Computed properties of Y3LuGa3B (Cm)

Y3LuGa3B was built from YB (Cmcm) by replacing 25% of the Y by Lu in an ordered pattern, then replacing 75% of the B by Ga in an ordered pattern.

The geometry is from r2SCAN (our DFT code, 500 eV cutoff) under symmetry constraints. Values from PBEsol (our DFT code), the machine-learned potential MACE-MPA-0 and SG4 (VASP) follow a separate relaxation.

Computing times, on virtual CPUs of a shared AMD EPYC server
Method | k-points | One run
r2SCAN (our DFT code) | 8×8×6 | 2.8 min on 1 CPU
PBEsol (our DFT code) | 8×8×6 | 1.7 min on 1 CPU
SG4 (VASP) | 8×8×6 | not given
LAK (VASP) | 8×8×6 | not given
MACE-MPA-0 | n/a | under 1 s on 1 CPU
One run is the wall time to compute the 8-atom cell from scratch, at fixed geometry with those k-points, plus any analysis of its bands, orbitals and charges, which differs between methods.

The cell's proportions changed by 46% as it relaxed. SG4 is a GGA for solids, built on the semiclassical atom's expansion to fourth order. The density of states is a broadened average over interpolated bands, and can be 20% or more from the value at the Fermi level itself.

The crystal is monoclinic (Cm). Its primitive cell in fractional coordinates:
a, b, c = 5.766, 5.766, 5.657 Å; α, β, γ = 106.29°, 73.71°, 95.1°
B 0.3496 0.9004 0.1374
Ga 0.8402 0.4098 0.1487
Ga 0.6342 0.0739 0.8664
Ga 0.1761 0.6158 0.8664
Lu 0.1936 0.0564 0.6978
Y 0.6976 0.5524 0.7293
Y 0.803 0.9444 0.2771
Y 0.3056 0.447 0.2771

At 0 K, r2SCAN finds no imaginary vibration at the zone centre.

Property | Method and value
Formation energy (eV/atom) | r2SCAN gives −0.552, PBEsol gives −0.485, MACE-MPA-0 gives −0.467, SG4 gives −0.494
Volume per atom (Å³) | r2SCAN gives 21.66, PBEsol gives 20.97, MACE-MPA-0 gives 22.04, SG4 gives 21.07
Bulk modulus (GPa) | PBEsol gives 79, MACE-MPA-0 gives 61
Density of states within 0.4 eV of E_F (states/eV per atom) | r2SCAN gives 0.63, PBEsol gives 0.78, SG4 gives 0.77
Shear modulus (GPa) | PBEsol gives 49, MACE-MPA-0 gives 35
Debye temperature from elasticity (K) | PBEsol gives 328, MACE-MPA-0 gives 278

It has no band gap in r2SCAN.